Relaxed structures from a DFT study of Sb on Si's site in HfSiO4 (I41/amd)

They can include metastable forms and reference structures, such as a clean host or a free molecule. Learned potentials proposed many of the starting structures, and made any amorphous part.

A periodic cell (Hf16O64SbSi15, charge -1), relaxed in DD-RSH-CAM:
96
Lattice="6.5812 -6.5812 5.9708 6.5812 6.5812 5.9708 -6.5812 -6.5812 5.9708" pbc="T T T"
O 1.188 -1.666 2.602
O -1.221 -1.627 2.658
Si 0.005 -1.62 3.712
Hf 3.317 1.689 3.849
O 3.263 -2.818 4.111
O 3.274 -0.416 4.16
O 0 -2.828 4.802
O 0.058 -0.414 4.802
Hf -0.014 -4.922 5.225
Si 3.294 -1.636 5.219
O 4.404 -4.807 5.538
O -4.523 -4.996 5.648
O -2.109 -4.935 5.647
O 2.042 -4.927 5.652
O 4.526 1.647 5.674
O 2.116 1.574 5.81
O 4.505 -1.651 6.292
O 2.102 -1.649 6.305
Hf 6.537 4.91 6.601
O 6.067 -6.281 6.706
Si -3.317 -4.942 6.738
Si 3.282 -4.923 6.701
Hf 6.583 -1.713 6.716
Hf 0.012 -1.64 6.685
Si 3.353 1.623 6.798
O 6.586 -3.769 7.023
O -0.014 -6.132 7.13
O -0.008 -3.732 7.113
O 6.587 0.41 7.143
O 6.568 2.821 7.111
O -3.266 -6.127 7.846
O 3.312 -6.149 7.761
O -3.311 -3.717 7.793
O 3.315 -3.739 7.806
O 3.382 0.411 7.86
O 3.327 2.839 7.861
Hf -3.309 -8.208 8.21
Hf 3.296 -8.231 8.203
Sb 6.921 -5.268 8.209
Si 0.016 -4.926 8.213
Hf 3.312 -1.667 8.21
Si 6.571 1.63 8.207
O -1.211 -8.21 8.621
O 1.206 -8.21 8.611
O -1.194 -1.683 8.559
O 1.234 -1.732 8.562
O 5.384 -1.669 8.613
O 7.794 -1.666 8.659
O -1.175 -4.922 9.309
O 1.237 -4.942 9.276
O 5.377 1.655 9.308
O 7.777 1.659 9.29
O 5.418 -4.943 9.395
Si 0.021 -1.707 9.623
Si 0.001 -8.22 9.693
Hf 3.361 -4.939 9.702
O 7.927 -4.419 9.722
Si 6.568 -1.637 9.719
Hf 3.286 1.633 9.737
Hf 9.841 1.668 9.695
O 3.271 -9.434 10.132
O 3.285 -7.022 10.104
O 3.297 -2.86 10.127
O 9.971 -2.813 10.106
O 3.295 -0.456 10.116
O 9.877 -0.414 10.133
O 0.064 -0.472 10.614
O 0 -2.881 10.745
O -0.003 -9.432 10.751
O 0.009 -7.026 10.786
O 6.572 -0.396 10.768
O 6.449 -2.758 10.882
Hf -0.085 -11.556 11.125
Si 3.284 -8.22 11.195
Hf 0.028 -4.963 11.195
Si 3.281 -1.649 11.201
Si 9.861 -1.635 11.195
Hf 6.62 -4.851 11.267
O 2.089 -4.945 11.605
O 4.495 -4.932 11.637
O 2.086 -8.22 12.287
O 4.498 -8.21 12.259
O 8.64 -1.652 12.257
O 11.039 -1.743 12.285
O 2.061 -1.63 12.261
O 4.463 -1.618 12.309
Si 3.284 -4.937 12.697
Hf 6.558 -1.614 12.696
O 6.581 -6.155 13.115
O 6.583 -3.717 13.129
O 3.275 -6.142 13.78
O 3.274 -3.726 13.77
Hf 3.295 -8.232 14.188
Si 6.591 -4.946 14.18
O 5.363 -4.937 15.233
O 7.8 -4.939 15.246

A periodic cell (Hf16O64SbSi15, charge -2, atomic moments summing to 0.7 μB), relaxed in DD-RSH-CAM:
96
Lattice="6.5812 -6.5812 5.9708 6.5812 6.5812 5.9708 -6.5812 -6.5812 5.9708" pbc="T T T"
O 1.197 -1.625 2.645
O -1.22 -1.617 2.688
Si 0.008 -1.66 3.744
Hf 3.162 1.64 3.73
O 3.277 -2.836 4.138
O 3.289 -0.436 4.154
O 0.006 -2.906 4.789
O 0.116 -0.545 4.911
Hf 0.03 -4.972 5.22
Si 3.296 -1.646 5.225
O -4.4 -5.054 5.531
O 4.493 -4.902 5.584
O 4.494 1.653 5.644
O -2.037 -4.949 5.652
O 2.117 -4.945 5.654
O 2.086 1.644 5.684
O 2.109 -1.655 6.327
O 4.513 -1.671 6.288
Hf 6.617 -1.625 6.61
Si -3.283 -4.951 6.698
Si 3.351 -4.922 6.75
O 7.076 -3.591 6.689
Hf 0.017 -1.68 6.717
Si 3.3 1.652 6.731
Hf 6.581 5.056 6.711
O 6.635 -6.107 7.01
O 0.011 -6.142 7.108
O 0.011 -3.743 7.127
O 6.595 0.47 7.101
O 6.574 2.881 7.142
O 3.276 -6.157 7.8
O -3.319 -6.14 7.795
O -3.325 -3.723 7.754
O 3.177 -3.715 7.826
O 3.299 0.437 7.8
O 3.309 2.858 7.811
Hf -3.317 -8.207 8.205
Hf 3.283 -8.211 8.21
Si -0.02 -4.949 8.212
Sb 6.109 -4.483 8.206
Hf 3.297 -1.658 8.206
Si 6.588 1.66 8.2
O 1.192 -8.195 8.563
O -1.241 -8.139 8.557
O -1.219 -1.671 8.601
O 1.201 -1.659 8.612
O 7.796 -1.641 8.613
O 5.357 -1.547 8.583
O 1.169 -4.956 9.313
O -1.241 -4.936 9.27
O 5.381 1.629 9.284
O 7.782 1.631 9.303
O 7.747 -5 9.405
Si -0.03 -8.17 9.62
O 5.23 -5.453 9.725
Si -0.013 -1.661 9.681
Si 6.562 -1.71 9.664
Hf 3.32 1.622 9.694
Hf 9.875 1.65 9.737
Hf 3.263 -4.979 9.803
O 3.283 -9.458 10.131
O 3.182 -7.059 10.105
O 3.31 -2.873 10.122
O 9.861 -2.854 10.104
O 3.296 -0.469 10.086
O 9.881 -0.449 10.117
O -0.084 -9.405 10.607
O -0.004 -7 10.749
O -0.004 -0.447 10.73
O -0.014 -2.855 10.768
O 6.541 -2.855 10.826
O 6.585 -0.476 10.756
Hf 0.071 -11.494 11.151
Si 3.294 -8.238 11.191
Hf 6.552 -5.015 11.229
Hf -0.039 -4.904 11.192
Si 3.285 -1.657 11.186
Si 9.873 -1.653 11.191
O 2.056 -4.939 11.634
O 4.461 -4.853 11.773
O 4.515 -8.225 12.249
O 2.115 -8.133 12.278
O 8.668 -1.66 12.265
O 2.075 -1.649 12.257
O 4.476 -1.638 12.273
O 11.074 -1.64 12.278
Hf 6.57 -1.656 12.644
Si 3.228 -4.911 12.762
O 6.579 -6.16 13.118
O 6.585 -3.715 13.126
O 3.253 -6.134 13.817
O 3.197 -3.701 13.825
Hf 3.268 -8.225 14.172
Si 6.573 -4.934 14.176
O 5.355 -4.947 15.227
O 7.8 -4.942 15.234

A periodic cell (Hf16O64SbSi15, charge -3), relaxed in DD-RSH-CAM:
96
Lattice="6.5812 -6.5812 5.9708 6.5812 6.5812 5.9708 -6.5812 -6.5812 5.9708" pbc="T T T"
O -1.215 -1.63 2.683
O 1.2 -1.616 2.654
Si 0.007 -1.669 3.744
Hf 3.159 1.63 3.769
O 3.275 -2.831 4.128
O 3.329 -0.444 4.162
O 0.024 -2.911 4.793
O 0.075 -0.557 4.908
Hf 0.109 -4.97 5.248
Si 3.297 -1.653 5.227
O -4.4 -5.034 5.544
O 4.519 -4.939 5.465
O -2.022 -4.954 5.661
O 2.196 -4.929 5.674
O 4.516 1.656 5.674
O 2.103 1.664 5.75
O 4.511 -1.705 6.291
O 2.101 -1.62 6.314
O 6.937 -3.598 6.633
Hf 6.608 -1.624 6.599
Si -3.272 -4.953 6.705
Hf 0.016 -1.664 6.718
Hf 6.573 5.088 6.733
Si 3.54 -4.882 6.826
Si 3.326 1.662 6.766
O 6.555 -6.083 7.034
O 0.035 -6.133 7.107
O 0.023 -3.732 7.14
O 6.601 0.474 7.11
O 6.584 2.888 7.153
O -3.304 -6.151 7.789
O 3.209 -6.177 7.813
O -3.322 -3.726 7.761
O 3.022 -3.66 7.831
O 3.328 0.442 7.825
O 3.346 2.87 7.836
Sb 5.85 -4.466 8.113
Hf -3.308 -8.201 8.209
Hf 3.275 -8.19 8.211
Si -0.002 -4.943 8.217
Hf 3.268 -1.666 8.223
Si 6.594 1.665 8.21
O -1.237 -8.11 8.539
O 1.192 -8.173 8.552
O -1.224 -1.658 8.611
O 7.775 -1.656 8.592
O 1.188 -1.629 8.617
O 5.334 -1.518 8.602
O 1.168 -4.967 9.335
O -1.217 -4.939 9.277
O 5.396 1.632 9.297
O 7.793 1.632 9.311
O 7.845 -5.102 9.517
Si -0.03 -8.15 9.601
O 5.178 -5.518 9.664
Si -0.019 -1.651 9.69
Si 6.552 -1.715 9.653
Hf 3.344 1.621 9.712
Hf 9.883 1.642 9.746
Hf 3.234 -5.005 9.822
O 3.293 -9.466 10.141
O 3.145 -7.077 10.13
O 3.294 -2.88 10.144
O 9.867 -2.854 10.112
O 3.279 -0.47 10.106
O 9.865 -0.464 10.099
O -0.079 -9.408 10.541
O 0.007 -0.443 10.745
O -0.007 -7.001 10.756
O -0.013 -2.85 10.767
O 6.547 -2.848 10.818
O 6.607 -0.477 10.755
Hf 0.065 -11.481 11.095
Hf 6.595 -5.016 11.129
Si 3.285 -8.258 11.204
Hf -0.04 -4.893 11.196
Si 3.276 -1.659 11.198
Si 9.873 -1.65 11.192
O 2.05 -4.94 11.649
O 4.46 -4.885 11.741
O 2.099 -8.178 12.281
O 4.503 -8.234 12.264
O 8.671 -1.673 12.262
O 2.07 -1.638 12.275
O 4.478 -1.641 12.267
O 11.077 -1.622 12.275
Hf 6.579 -1.655 12.629
Si 3.245 -4.919 12.756
O 6.601 -6.155 13.08
O 6.599 -3.696 13.104
O 3.241 -6.149 13.802
O 3.219 -3.701 13.809
Si 6.598 -4.929 14.131
Hf 3.261 -8.24 14.184
O 5.375 -4.956 15.171
O 7.817 -4.942 15.206

A periodic cell (Hf16O64SbSi15, atomic moments summing to 0.8 μB), relaxed in r2SCAN:
96
Lattice="6.5812 -6.5812 5.9708 6.5812 6.5812 5.9708 -6.5812 -6.5812 5.9708" pbc="T T T"
O -1.209 -1.609 2.644
O 1.218 -1.6 2.676
Si -0.01 -1.638 3.742
O 1.359 1.238 3.664
Hf 3.373 1.624 3.818
O 3.37 -0.446 4.141
O 3.294 -2.872 4.155
O -0.008 -2.883 4.793
O -0.087 -0.483 4.889
Hf -0.01 -4.94 5.221
Si 3.284 -1.646 5.222
O 4.447 -5.021 5.556
O -2.096 -4.922 5.648
O 2.047 -4.938 5.65
O -4.545 -4.888 5.658
O 4.543 1.651 5.668
O 2.101 1.683 5.773
O 2.058 -1.638 6.289
O 4.484 -1.559 6.302
Hf 6.555 -1.555 6.625
Si -3.313 -4.939 6.726
Si 3.291 -4.941 6.701
Hf -0.016 -1.67 6.715
Hf 6.582 4.971 6.706
O 6.167 -3.57 6.774
Si 3.343 1.661 6.778
O 6.568 -6.128 6.997
O -0.005 -6.148 7.112
O -0.007 -3.726 7.12
O 6.579 0.472 7.126
O 6.589 2.897 7.144
O -3.291 -6.165 7.787
O 3.317 -6.139 7.8
O -3.347 -3.744 7.838
O 3.33 -3.712 7.767
O 3.33 0.439 7.844
O 3.363 2.883 7.84
Hf -3.29 -8.224 8.21
Hf 3.305 -8.207 8.207
Si 0.025 -4.939 8.198
Sb 6.842 -4.664 8.208
Hf 3.288 -1.639 8.204
Si 6.572 1.677 8.216
O -1.211 -8.181 8.57
O 1.232 -8.147 8.573
O -1.23 -1.673 8.618
O 1.212 -1.663 8.605
O 7.768 -1.692 8.576
O 5.347 -1.643 8.626
O -1.181 -4.931 9.287
O 1.243 -4.922 9.27
O 5.363 1.647 9.302
O 7.785 1.644 9.294
O 5.379 -4.949 9.418
Si 0.011 -8.167 9.635
Hf 3.317 -4.93 9.709
Si -0.003 -1.652 9.682
Si 6.573 -1.661 9.687
Hf 9.841 1.634 9.699
Hf 3.292 1.657 9.724
O 3.284 -9.428 10.112
O 3.294 -6.998 10.128
O 3.277 -2.859 10.105
O 9.867 -2.88 10.128
O 9.834 -0.454 10.088
O 3.266 -0.42 10.134
O 0.035 -9.41 10.639
O 0 -6.968 10.746
O -0.005 -0.424 10.731
O 0.006 -2.854 10.778
O 6.625 -2.895 10.753
O 6.587 -0.445 10.767
Hf -0.058 -11.497 11.094
Si 3.28 -8.222 11.195
Hf 0.031 -4.897 11.193
Si 9.871 -1.651 11.189
Si 3.282 -1.649 11.193
Hf 6.595 -4.988 11.291
O 2.076 -4.924 11.607
O 4.506 -4.934 11.655
O 4.476 -8.26 12.297
O 2.05 -8.226 12.256
O 2.072 -1.653 12.28
O 4.511 -1.667 12.252
O 8.665 -1.646 12.272
O 11.095 -1.636 12.258
Si 3.278 -4.933 12.703
Hf 6.588 -1.638 12.66
O 6.576 -6.164 13.131
O 6.583 -3.705 13.114
O 3.257 -6.161 13.767
O 3.265 -3.719 13.781
Hf 3.277 -8.235 14.178
Si 6.586 -4.926 14.178
O 5.347 -4.934 15.225
O 7.806 -4.93 15.241

A periodic cell (Hf16O64SbSi15, atomic moments summing to 0.8 μB), relaxed in r2SCAN:
96
Lattice="6.5812 -6.5812 5.9708 6.5812 6.5812 5.9708 -6.5812 -6.5812 5.9708" pbc="T T T"
O 1.192 -1.589 2.611
O -1.229 -1.644 2.662
Si -0.003 -1.623 3.723
Hf 3.381 1.672 3.824
O 3.258 -2.831 4.122
O 3.291 -0.405 4.164
O 0.014 -2.84 4.801
O 0.048 -0.39 4.79
Hf -0.004 -4.926 5.228
Si 3.295 -1.634 5.224
O 4.453 -4.848 5.561
O -4.541 -4.98 5.667
O -2.091 -4.942 5.653
O 2.053 -4.927 5.656
O 4.549 1.645 5.674
O 2.107 1.609 5.78
O 2.089 -1.639 6.307
O 4.519 -1.649 6.292
Hf 6.56 4.854 6.631
Si -3.307 -4.928 6.732
Si 3.298 -4.926 6.707
Hf 6.587 -1.672 6.711
Hf 0.012 -1.646 6.695
O 6.174 -6.295 6.784
Si 3.35 1.634 6.785
O 6.57 -3.733 7.002
O -0.002 -6.139 7.125
O 0.001 -3.717 7.118
O 6.596 0.402 7.149
O 6.587 2.827 7.133
O 3.335 -6.154 7.773
O -3.338 -6.123 7.844
O -3.289 -3.702 7.794
O 3.326 -3.727 7.806
O 3.369 0.413 7.846
O 3.336 2.856 7.85
Hf -3.299 -8.213 8.213
Hf 3.294 -8.227 8.209
Sb 6.853 -5.197 8.212
Si 0.032 -4.926 8.204
Hf 3.311 -1.66 8.213
Si 6.578 1.62 8.222
O -1.225 -8.193 8.624
O 1.217 -8.201 8.61
O -1.206 -1.686 8.576
O 1.238 -1.717 8.58
O 5.378 -1.672 8.62
O 7.805 -1.685 8.653
O -1.174 -4.934 9.293
O 1.251 -4.944 9.275
O 5.369 1.651 9.308
O 7.791 1.652 9.3
O 5.388 -4.923 9.423
O 7.947 -4.522 9.645
Si 0.016 -1.698 9.641
Si 0.002 -8.214 9.688
Hf 3.326 -4.937 9.714
Si 6.576 -1.646 9.719
Hf 3.297 1.639 9.731
Hf 9.847 1.661 9.704
O 3.269 -9.446 10.139
O 3.284 -7.007 10.111
O 3.3 -2.868 10.133
O 9.958 -2.839 10.118
O 3.29 -0.438 10.119
O 9.879 -0.413 10.131
O 0.039 -0.456 10.646
O 0.001 -9.442 10.736
O 0.012 -7.012 10.784
O 0.006 -2.897 10.752
O 6.579 -0.402 10.77
O 6.496 -2.802 10.864
Hf -0.052 -11.531 11.1
Si 3.287 -8.217 11.198
Hf 0.038 -4.968 11.198
Si 3.285 -1.645 11.201
Si 9.871 -1.639 11.198
Hf 6.601 -4.878 11.297
O 2.082 -4.942 11.612
O 4.512 -4.931 11.66
O 2.077 -8.212 12.285
O 4.516 -8.202 12.257
O 11.071 -1.724 12.279
O 2.056 -1.641 12.262
O 4.482 -1.608 12.303
O 8.645 -1.648 12.264
Si 3.284 -4.933 12.708
Hf 6.57 -1.614 12.691
O 6.587 -6.161 13.12
O 6.584 -3.702 13.137
O 3.272 -6.148 13.785
O 3.262 -3.706 13.773
Hf 3.297 -8.225 14.187
Si 6.592 -4.94 14.183
O 5.353 -4.931 15.23
O 7.812 -4.937 15.247

A periodic cell (Hf16O64SbSi15, charge -2, atomic moments summing to 0.6 μB), relaxed in r2SCAN:
96
Lattice="6.5812 -6.5812 5.9708 6.5812 6.5812 5.9708 -6.5812 -6.5812 5.9708" pbc="T T T"
O 1.225 -1.753 2.611
O -1.229 -1.656 2.647
Si 0.014 -1.579 3.695
Hf 3.332 1.695 3.828
O 3.276 -2.825 4.114
O 3.259 -0.403 4.151
O -0.008 -2.821 4.785
O 0.05 -0.419 4.85
Hf -0.034 -4.897 5.221
Si 3.294 -1.63 5.215
O 4.408 -4.797 5.529
O -4.512 -4.981 5.587
O -2.111 -4.921 5.656
O 2.027 -4.921 5.658
O 4.539 1.644 5.664
O 2.108 1.549 5.802
O 2.095 -1.654 6.3
O 4.518 -1.636 6.279
Hf 6.539 4.902 6.613
O 6.038 -6.295 6.704
Si -3.355 -4.945 6.748
Si 3.286 -4.92 6.697
Hf 6.585 -1.771 6.716
Hf 0.011 -1.634 6.678
Si 3.355 1.618 6.786
O 6.529 -3.766 7.016
O -0.015 -6.136 7.13
O -0.012 -3.716 7.113
O 6.59 0.389 7.147
O 6.564 2.823 7.105
O 3.327 -6.162 7.746
O -3.167 -6.158 7.828
O -3.27 -3.7 7.794
O 3.325 -3.723 7.793
O 3.327 2.852 7.838
O 3.389 0.401 7.851
Hf -3.293 -8.217 8.206
Hf 3.305 -8.229 8.202
Sb 7.088 -5.423 8.206
Si 0.03 -4.92 8.212
Hf 3.319 -1.667 8.206
Si 6.572 1.622 8.2
O -1.215 -8.213 8.621
O 1.226 -8.2 8.604
O -1.2 -1.677 8.571
O 1.251 -1.738 8.561
O 5.375 -1.673 8.617
O 7.814 -1.676 8.666
O -1.17 -4.911 9.309
O 1.263 -4.938 9.265
O 5.367 1.663 9.299
O 7.788 1.666 9.282
O 5.417 -4.871 9.397
Si 0.033 -1.704 9.624
Si 0.013 -8.216 9.685
Hf 3.425 -4.933 9.696
O 7.949 -4.369 9.712
Si 6.571 -1.634 9.715
Hf 3.286 1.641 9.733
Hf 9.841 1.673 9.694
O 3.276 -9.436 10.121
O 3.3 -7.008 10.106
O 3.287 -2.865 10.132
O 10.004 -2.815 10.104
O 3.306 -0.443 10.111
O 9.883 -0.398 10.138
O 0.097 -0.456 10.607
O 0.008 -9.444 10.726
O 0.008 -2.887 10.748
O 0.016 -7.013 10.769
O 6.572 -0.375 10.755
O 6.442 -2.754 10.884
Hf -0.079 -11.544 11.156
Si 3.289 -8.218 11.191
Hf 0.045 -4.973 11.191
Hf 6.613 -4.85 11.223
Si 3.282 -1.642 11.197
Si 9.867 -1.633 11.191
O 2.083 -4.945 11.614
O 4.514 -4.937 11.657
O 8.631 -1.651 12.243
O 2.079 -8.23 12.277
O 4.507 -8.205 12.26
O 11.049 -1.763 12.279
O 2.055 -1.606 12.26
O 4.476 -1.626 12.299
Si 3.286 -4.942 12.698
Hf 6.56 -1.608 12.688
O 6.577 -6.165 13.127
O 6.584 -3.697 13.124
O 3.271 -6.156 13.778
O 3.281 -3.714 13.762
Hf 3.3 -8.235 14.18
Si 6.589 -4.937 14.176
O 5.349 -4.929 15.228
O 7.817 -4.925 15.225
